Relaxed structures: ZnTiNb2O8

One point defect at a time was put into ZnTiNb2O8: O vacancy (site 3 of 4); Nb vacancy (4-fold site); Ti interstitial. The perfect cell has 24 atoms. Its lattice was held, and the atoms relaxed.

ZnTiNb2O8 (P2), relaxed in r2SCAN:
{"group": "P2", "cell": {"a": 4.699, "b": 5.687, "c": 4.958, "beta": 91.54}, "sites": [["Nb", "1b", 0, 0.1166, 0.5], ["Nb", "1d", 0.5, 0.6239, 0.5], ["O", "2e", 0.209, 0.2088, 0.1859], ["O", "2e", 0.2373, 0.428, 0.6803], ["O", "2e", 0.2572, 0.6844, 0.1802], ["O", "2e", 0.2745, 0.9193, 0.6601], ["Ti", "1a", 0, 0.4794, 0], ["Zn", "1c", 0.5, 0.0067, 0]]}

ZnTiNb2O8 (P2), relaxed in PBEsol:
{"group": "P2", "cell": {"a": 4.686, "b": 5.665, "c": 4.948, "beta": 91.6}, "sites": [["Nb", "1b", 0, 0.624, 0.5], ["Nb", "1d", 0.5, 0.1184, 0.5], ["O", "2e", 0.2253, 0.9186, 0.3407], ["O", "2e", 0.2422, 0.685, 0.8202], ["O", "2e", 0.2643, 0.4274, 0.3201], ["O", "2e", 0.29, 0.2088, 0.8149], ["Ti", "1c", 0.5, 0.4793, 0], ["Zn", "1a", 0, 0.0061, 0]]}

ZnTiNb2O8 (P2), relaxed in r2SCAN+rVV10:
{"group": "P2", "cell": {"a": 4.691, "b": 5.659, "c": 4.946, "beta": 91.59}, "sites": [["Nb", "1b", 0, 0.6229, 0.5], ["Nb", "1d", 0.5, 0.1161, 0.5], ["O", "2e", 0.2255, 0.918, 0.339], ["O", "2e", 0.2431, 0.6867, 0.8197], ["O", "2e", 0.263, 0.4266, 0.3188], ["O", "2e", 0.2893, 0.2095, 0.8138], ["Ti", "1c", 0.5, 0.4802, 0], ["Zn", "1a", 0, 0.0066, 0]]}

A neutral O vacancy (site 3 of 4) in ZnTiNb2O8 (P2), 24-atom cell, relaxed in r2SCAN:
23
Lattice="-4.5682 0 -4.9544 4.8306 0 -4.9588 4.6994 -5.6874 -0.0022" pbc="T T T"
Ti 2.737 -2.935 -9.851
O 3.42 -4.601 -9.115
O 1.274 -0.432 -8.232
Nb 0.237 -2.113 -7.456
Nb 2.495 -5.035 -7.415
O 3.563 -3.278 -6.588
O -0.894 -0.42 -6.633
O 6.028 -4.04 -6.343
O 1.462 -4.433 -5.886
O 1.274 -1.683 -5.818
Zn 0.135 -5.64 -4.973
Ti 2.472 -2.901 -5.013
Zn -0.041 -0.277 -4.808
O 3.394 -4.536 -4.086
O -0.882 -1.971 -3.987
O 3.648 -1.825 -4.037
O 6.009 -3.266 -3.406
O 1.177 -0.587 -3.209
Nb 2.463 -5.007 -2.516
Nb 0.296 -2.34 -2.219
O -1.02 -0.455 -1.677
O 3.586 -3.231 -1.582
O 1.279 -1.624 -0.757

A neutral O vacancy (site 3 of 4) in ZnTiNb2O8 (P2), 24-atom cell, relaxed in PBEsol:
23
Lattice="-4.5529 0 -4.9412 4.8199 0 -4.9506 4.6864 -5.6653 -0.0047" pbc="T T T"
Ti 2.723 -2.925 -9.843
O 3.396 -4.604 -9.119
O 1.274 -0.422 -8.199
Nb 2.493 -5.008 -7.409
Nb 0.245 -2.101 -7.438
O 3.55 -3.271 -6.583
O -0.885 -0.418 -6.621
O 6.01 -3.987 -6.353
O 1.453 -4.406 -5.876
O 1.278 -1.667 -5.798
Zn 0.145 -5.601 -4.954
Ti 2.474 -2.893 -5.022
Zn -0.056 -0.305 -4.787
O 3.388 -4.531 -4.088
O -0.859 -1.997 -3.967
O 3.637 -1.83 -4.024
O 6.001 -3.256 -3.404
O 1.177 -0.603 -3.192
Nb 2.468 -4.973 -2.507
Nb 0.285 -2.302 -2.198
O -1.001 -0.469 -1.68
O 3.577 -3.226 -1.585
O 1.28 -1.593 -0.732

A neutral O vacancy (site 3 of 4) in ZnTiNb2O8 (P2), 24-atom cell, relaxed in r2SCAN+rVV10:
23
Lattice="-4.5579 0 -4.9397 4.824 0 -4.948 4.691 -5.6592 -0.0042" pbc="T T T"
Ti 2.734 -2.917 -9.826
O 3.423 -4.58 -9.089
O 1.278 -0.439 -8.218
Nb 2.493 -5.011 -7.394
Nb 0.239 -2.11 -7.43
O 3.553 -3.264 -6.569
O -0.887 -0.424 -6.613
O 6.008 -4.036 -6.316
O 1.449 -4.402 -5.872
O 1.281 -1.656 -5.809
Zn 0.133 -5.613 -4.959
Ti 2.465 -2.882 -4.989
Zn -0.021 -0.249 -4.803
O 3.391 -4.508 -4.076
O -0.876 -1.953 -3.978
O 3.648 -1.804 -4.029
O 5.996 -3.259 -3.408
O 1.18 -0.592 -3.209
Nb 2.457 -4.989 -2.507
Nb 0.293 -2.332 -2.217
O -1.009 -0.465 -1.677
O 3.572 -3.227 -1.576
O 1.282 -1.61 -0.762

A neutral Nb vacancy (4-fold site) in ZnTiNb2O8 (P2), 24-atom cell, spin-polarized, relaxed in r2SCAN:
23
Lattice="-4.5682 0 -4.9544 4.8306 0 -4.9588 4.6994 -5.6874 -0.0022" pbc="T T T"
O 3.514 -4.582 -9.102
O 1.501 -3.248 -8.271
O 1.229 -0.402 -8.269
Nb 2.547 -4.969 -7.436
Nb 0.263 -2.134 -7.395
O -0.813 -0.402 -6.765
O 3.592 -3.248 -6.601
O 1.579 -4.582 -5.77
O 1.339 -1.742 -5.832
O 6.104 -4.489 -5.715
Zn 0.131 -0.123 -4.957
Zn 4.831 -0.085 -4.959
Ti 2.441 -3.002 -4.845
O 3.558 -4.489 -4.203
O 3.7 -1.855 -4.095
O -1.077 -1.742 -4.081
O 1.247 -3.151 -3.426
O 1.076 -0.402 -3.148
Nb 0 -2.134 -2.518
O -0.967 -0.402 -1.644
O 3.583 -3.151 -1.533
O 1.13 -1.855 -0.864
Ti 2.39 -3.002 -0.114

A neutral Nb vacancy (4-fold site) in ZnTiNb2O8 (P2), 24-atom cell, spin-polarized, relaxed in PBEsol:
23
Lattice="-4.5529 0 -4.9412 4.8199 0 -4.9506 4.6864 -5.6653 -0.0047" pbc="T T T"
O 3.504 -4.607 -9.123
O 1.535 -3.24 -8.251
O 1.105 -0.346 -8.178
Nb 2.543 -4.892 -7.421
Nb 0.338 -2.087 -7.378
O -0.769 -0.351 -6.775
O 3.552 -3.24 -6.592
O 1.337 -1.77 -5.788
O 1.583 -4.607 -5.72
O 6.228 -4.568 -5.592
Zn 4.82 -0.162 -4.951
Zn 0.133 -0.098 -4.946
Ti 2.445 -3.006 -4.748
O 3.411 -4.568 -4.309
O -1.07 -1.77 -4.104
O 3.706 -1.846 -4.092
O 1.257 -3.091 -3.35
O 1.036 -0.351 -3.117
Nb -0.071 -2.087 -2.514
O -0.838 -0.346 -1.714
O 3.563 -3.091 -1.601
O 1.113 -1.846 -0.858
Ti 2.375 -3.006 -0.202

A neutral Nb vacancy (4-fold site) in ZnTiNb2O8 (P2), 24-atom cell, spin-polarized, relaxed in r2SCAN+rVV10:
23
Lattice="-4.5579 0 -4.9397 4.824 0 -4.948 4.691 -5.6592 -0.0042" pbc="T T T"
O 3.521 -4.554 -9.076
O 1.503 -3.236 -8.263
O 1.255 -0.403 -8.252
Nb 2.545 -4.948 -7.418
Nb 0.264 -2.128 -7.375
O -0.812 -0.41 -6.738
O 3.587 -3.236 -6.573
O 1.569 -4.554 -5.76
O 1.343 -1.725 -5.816
O 6.082 -4.46 -5.735
Zn 0.133 -0.111 -4.944
Zn 4.824 -0.081 -4.948
Ti 2.438 -2.988 -4.834
O 3.566 -4.46 -4.162
O 3.698 -1.832 -4.087
O -1.077 -1.725 -4.072
O 1.245 -3.152 -3.416
O 1.078 -0.41 -3.149
Nb 0.003 -2.128 -2.513
O -0.988 -0.403 -1.636
O 3.579 -3.152 -1.532
O 1.126 -1.832 -0.861
Ti 2.386 -2.988 -0.114

A neutral Ti interstitial in ZnTiNb2O8 (P2), 24-atom cell, spin-polarized, relaxed in r2SCAN:
25
Lattice="-4.5682 0 -4.9544 4.8306 0 -4.9588 4.6994 -5.6874 -0.0022" pbc="T T T"
O 3.67 -4.574 -9.135
O 1.492 -3.256 -8.314
O 1.307 -0.483 -8.168
Nb 2.63 -4.886 -7.417
Nb 0.197 -2.168 -7.435
O -0.913 -0.483 -6.701
O 3.652 -3.257 -6.594
O 1.473 -4.484 -5.899
O 1.294 -1.739 -5.851
O 6.123 -4.574 -5.739
Ti 2.481 -3.098 -4.958
Ti 7.18 -2.947 -4.96
Ti 2.481 -0.414 -4.958
Zn -4.261 -0.068 -4.968
Zn -0.176 -0.068 -4.943
O -1.038 -1.775 -4.089
O 3.668 -1.739 -4.064
O 3.489 -4.484 -4.016
O 1.31 -3.257 -3.321
O 1.181 -0.449 -3.341
Nb 2.332 -4.886 -2.498
Nb 0.066 -2.003 -2.478
O 3.47 -3.256 -1.601
O -1.05 -0.449 -1.616
O 1.169 -1.775 -0.868

A neutral Ti interstitial in ZnTiNb2O8 (P2), 24-atom cell, spin-polarized, relaxed in PBEsol (doubtful):
25
Lattice="-4.5529 0 -4.9412 4.8199 0 -4.9506 4.6864 -5.6653 -0.0047" pbc="T T T"
O 3.659 -4.564 -9.105
O 1.502 -3.253 -8.3
O 1.312 -0.495 -8.129
Nb 2.633 -4.823 -7.377
Nb 0.2 -2.143 -7.419
O -0.911 -0.495 -6.709
O 3.651 -3.218 -6.601
O 1.441 -4.484 -5.868
O 1.329 -1.737 -5.839
O 6.114 -4.564 -5.742
Ti 7.163 -2.968 -4.953
Zn -0.165 -0.098 -4.961
Ti 2.477 -3.131 -4.948
Ti 2.477 -0.414 -4.948
Zn -4.254 -0.098 -4.926
O -1.025 -1.782 -4.101
O 3.625 -1.737 -4.058
O 3.513 -4.484 -4.028
O 1.303 -3.218 -3.295
O 1.197 -0.422 -3.342
Nb 2.321 -4.823 -2.52
Nb 0.067 -1.932 -2.473
O 3.451 -3.253 -1.596
O -1.064 -0.422 -1.604
O 1.159 -1.782 -0.845

A neutral Ti interstitial in ZnTiNb2O8 (P2), 24-atom cell, spin-polarized, relaxed in r2SCAN+rVV10:
25
Lattice="-4.5579 0 -4.9397 4.824 0 -4.948 4.691 -5.6592 -0.0042" pbc="T T T"
O 3.676 -4.544 -9.112
O 1.503 -3.249 -8.3
O 1.307 -0.497 -8.148
Nb 2.632 -4.865 -7.397
Nb 0.2 -2.171 -7.416
O -0.908 -0.497 -6.684
O 3.655 -3.245 -6.572
O 1.459 -4.455 -5.892
O 1.294 -1.73 -5.838
O 6.105 -4.544 -5.728
Ti 7.169 -2.93 -4.95
Ti 2.479 -3.084 -4.946
Ti 2.479 -0.408 -4.946
Zn -4.257 -0.058 -4.946
Zn -0.168 -0.058 -4.938
O -1.036 -1.756 -4.082
O 3.663 -1.73 -4.054
O 3.498 -4.455 -4
O 1.302 -3.245 -3.319
O 1.179 -0.45 -3.336
Nb 2.325 -4.865 -2.495
Nb 0.067 -1.987 -2.472
O 3.454 -3.249 -1.592
O -1.046 -0.45 -1.608
O 1.169 -1.756 -0.862
